Computed properties of Zr4Ga4TeS3 (I4mm)

Zr4Ga4TeS3 was derived from ZrGaSe (P4/nmm) by replacing Se by Te, then replacing 75% of the Te by S in an ordered pattern.

How was it computed?
Structure relaxed by r2SCAN in the program VASP. Relaxed separately: PBEsol (VASP) and WC (GPAW).

Computing times, on virtual CPUs of a shared Intel Xeon server
Method | k-points | One run
r2SCAN (VASP) | 6×6×6 | not given
PBEsol (VASP) | 6×6×6 | not given
WC (GPAW) | 6×6×6 | 2.3 min on 6 CPUs
SCAN (GPAW) | 6×6×6 | 11 min on 6 CPUs
One run is the wall time to compute the 12-atom cell from scratch, at fixed geometry with those k-points, plus any analysis of its bands, orbitals and charges, which differs between methods.

The formation energy's elemental references include the S8 molecule. Optical values are for the mean permittivity over polarisations, from direct transitions, broadened by 0.1 eV or more, and lack excitons, local fields and phonons. They have a k-mesh of their own (8×8×8), which can leave them a few per cent off. Free electrons have Gaussian fillings of 0.2 eV here, and an assumed damping of 0.1 eV. In tests on known metals, the reflectance of orange or red light was typically 5 points off, but up to 30 in coloured ones such as copper and gold.

What does the calculation predict?
Property | Method and value
Formation energy (eV/atom) | r2SCAN gives −1.054, PBEsol gives −0.995, WC gives −1.004
Volume per atom (Å³) | r2SCAN gives 19.15, PBEsol gives 18.46, WC gives 18.53
Reflectance at 589 nm (%) | r2SCAN gives 38.5, PBEsol gives 40.3
Refractive index at 589 nm | r2SCAN gives 2.98, PBEsol gives 3.21

It has no band gap in r2SCAN, and the states at the Fermi level are mainly Zr d and Ga p.

What is known of its stability?
Its r2SCAN energy of mixing from ZrGaTe and ZrGaS in the P4/nmm structure is +72 meV/atom.

Where are the atoms?
The crystal is tetragonal (I4mm). Its primitive cell in fractional coordinates:
a, b, c = 5.144, 5.144, 9.417 Å; α, β, γ = 105.85°, 105.85°, 90°
Ga 0.9983 0.9995 0.9978
Ga 0.4995 0.4983 0.9978
Ga 0.9983 0.4983 0.9978
Ga 0.4995 0.9995 0.9978
S 0.0657 0.0657 0.6314
S 0.5657 0.5657 0.6314
S 0.4337 0.9337 0.3674
Te 0.9473 0.4473 0.3947
Zr 0.8829 0.8829 0.2657
Zr 0.3829 0.3829 0.2657
Zr 0.6097 0.1097 0.7195
Zr 0.1165 0.6165 0.733